Relaxed structures: CdTiO3

In CdTiO3, every Ti atom was replaced by V, Mn or Hf. Each began in the structure of CdTiO3, and the atoms and the lattice relaxed within its symmetry.

CdTiO3 (I4/mcm), unstable to distortion according to a learned potential, relaxed in r2SCAN (VASP):
{"group": "I4/mcm", "cell": {"a": 5.386, "c": 7.679}, "sites": [["Cd", "4b", 0, 0.5, 0.25], ["O", "4a", 0, 0, 0.25], ["O", "8h", 0.1811, 0.3189, 0.5], ["Ti", "4c", 0, 0, 0]]}

CdTiO3 (I4/mcm), unstable to distortion according to a learned potential, relaxed in optPBE-vdW (VASP):
{"group": "I4/mcm", "cell": {"a": 5.451, "c": 7.736}, "sites": [["Cd", "4b", 0, 0.5, 0.25], ["O", "4a", 0, 0, 0.25], ["O", "8h", 0.1816, 0.3184, 0.5], ["Ti", "4c", 0, 0, 0]]}

CdVO3 (I4/mcm), spin-polarized, unstable to distortion according to a learned potential, relaxed in PBEsol (VASP) (doubtful):
{"group": "I4/mcm", "cell": {"a": 5.28, "c": 7.506}, "sites": [["Cd", "4b", 0, 0.5, 0.25], ["O", "4a", 0, 0, 0.25], ["O", "8h", 0.1882, 0.3118, 0.5], ["V", "4c", 0, 0, 0]]}

CdVO3 (I4/mcm), spin-polarized, unstable to distortion according to a learned potential, relaxed in optPBE-vdW (VASP):
{"group": "I4/mcm", "cell": {"a": 5.381, "c": 7.6}, "sites": [["Cd", "4b", 0, 0.5, 0.25], ["O", "4a", 0, 0, 0.25], ["O", "8h", 0.187, 0.313, 0.5], ["V", "4c", 0, 0, 0]]}

CdMnO3 (I4/mcm), spin-polarized, not the ground state, unstable to distortion according to a learned potential, relaxed in r2SCAN (VASP):
{"group": "I4/mcm", "cell": {"a": 5.209, "c": 7.573}, "sites": [["Cd", "4b", 0, 0.5, 0.25], ["Mn", "4c", 0, 0, 0], ["O", "4a", 0, 0, 0.25], ["O", "8h", 0.1833, 0.3167, 0.5]]}

CdMnO3 (I4/mcm), spin-polarized, not the ground state, unstable to distortion according to a learned potential, relaxed in optPBE-vdW (VASP):
{"group": "I4/mcm", "cell": {"a": 5.272, "c": 7.661}, "sites": [["Cd", "4b", 0, 0.5, 0.25], ["Mn", "4c", 0, 0, 0], ["O", "4a", 0, 0, 0.25], ["O", "8h", 0.1822, 0.3178, 0.5]]}

CdHfO3 (I4/mcm), unstable to distortion according to a learned potential, relaxed in r2SCAN (VASP):
{"group": "I4/mcm", "cell": {"a": 5.61, "c": 8.05}, "sites": [["Cd", "4b", 0, 0.5, 0.25], ["Hf", "4c", 0, 0, 0], ["O", "4a", 0, 0, 0.25], ["O", "8h", 0.1702, 0.3298, 0.5]]}

CdHfO3 (I4/mcm), unstable to distortion according to a learned potential, relaxed in PBEsol (VASP):
{"group": "I4/mcm", "cell": {"a": 5.597, "c": 8.037}, "sites": [["Cd", "4b", 0, 0.5, 0.25], ["Hf", "4c", 0, 0, 0], ["O", "4a", 0, 0, 0.25], ["O", "8h", 0.1689, 0.3311, 0.5]]}

CdHfO3 (I4/mcm), unstable to distortion according to a learned potential, relaxed in optPBE-vdW (VASP):
{"group": "I4/mcm", "cell": {"a": 5.68, "c": 8.128}, "sites": [["Cd", "4b", 0, 0.5, 0.25], ["Hf", "4c", 0, 0, 0], ["O", "4a", 0, 0, 0.25], ["O", "8h", 0.1711, 0.3289, 0.5]]}

CdMnO3 (I4/mcm), held on the lattice of CdTiO3, spin-polarized, relaxed in r2SCAN (VASP):
{"group": "I4/mcm", "cell": {"a": 5.386, "c": 7.68}, "sites": [["Cd", "4b", 0, 0.5, 0.25], ["Mn", "4c", 0, 0, 0], ["O", "4a", 0, 0, 0.25], ["O", "8h", 0.1838, 0.3162, 0.5]]}

CdMnO3 (I4/mcm), held on the lattice of CdTiO3, spin-polarized, relaxed in PBEsol (VASP):
{"group": "I4/mcm", "cell": {"a": 5.37, "c": 7.647}, "sites": [["Cd", "4b", 0, 0.5, 0.25], ["Mn", "4c", 0, 0, 0], ["O", "4a", 0, 0, 0.25], ["O", "8h", 0.1822, 0.3178, 0.5]]}

CdMnO3 (I4/mcm), held on the lattice of CdTiO3, spin-polarized, relaxed in optPBE-vdW (VASP):
{"group": "I4/mcm", "cell": {"a": 5.451, "c": 7.736}, "sites": [["Cd", "4b", 0, 0.5, 0.25], ["Mn", "4c", 0, 0, 0], ["O", "4a", 0, 0, 0.25], ["O", "8h", 0.1829, 0.3171, 0.5]]}
